Computed properties of MgLuIn3Zn3 (P-4m2)

This crystal was built from MgLuIn3Ga3 (P-4m2; itself made from LuIn3 by substitution) by replacing Ga by Zn.

How was it computed?
The geometry is from PBEsol (VASP, 450 eV cutoff) under symmetry constraints. Values from the machine-learned potential PET-OMat-S follow a separate relaxation.

Computing times, on virtual CPUs of a shared server
Method | k-points | One run
PBEsol (VASP) | 8×8×4 | 5.7 min on 1 CPU
PET-OMat-S | n/a | under 1 s on 1 CPU
One run is the wall time to compute the 8-atom cell from scratch, at fixed geometry with those k-points, plus any analysis of its bands, orbitals and charges, which differs between methods.

The density of states is a broadened average over interpolated bands, and can be 20% or more from the value at the Fermi level itself.

What does the calculation predict?
Method | Formation energy (eV/atom) | Volume per atom (Å³) | Bulk modulus (GPa) | Density of states at E_F (states/eV per atom)
PBEsol | −0.159 | 19.56 | n/a | 0.38
PET-OMat-S | −0.145 | 20.79 | 49 | n/a

It has no band gap in PBEsol.

What is known of its stability?
At 0 K, PET-OMat-S finds it unstable, with imaginary vibration in a supercell of 32 atoms (down to 48i cm⁻¹).

Where are the atoms?
data_MgLuIn3Zn3
_symmetry_space_group_name_H-M 'P-4m2'
_symmetry_Int_Tables_number 115
_cell_length_a 4.29
_cell_length_b 4.29
_cell_length_c 8.501
_cell_angle_alpha 90
_cell_angle_beta 90
_cell_angle_gamma 90
loop_
_atom_site_label
_atom_site_fract_x
_atom_site_fract_y
_atom_site_fract_z
Mg1 0 0 0
Zn1 0.5 0.5 0
Zn2 0 0.5 0.2408
In1 0.5 0 0.2312
In2 0.5 0.5 0.5
Lu1 0 0 0.5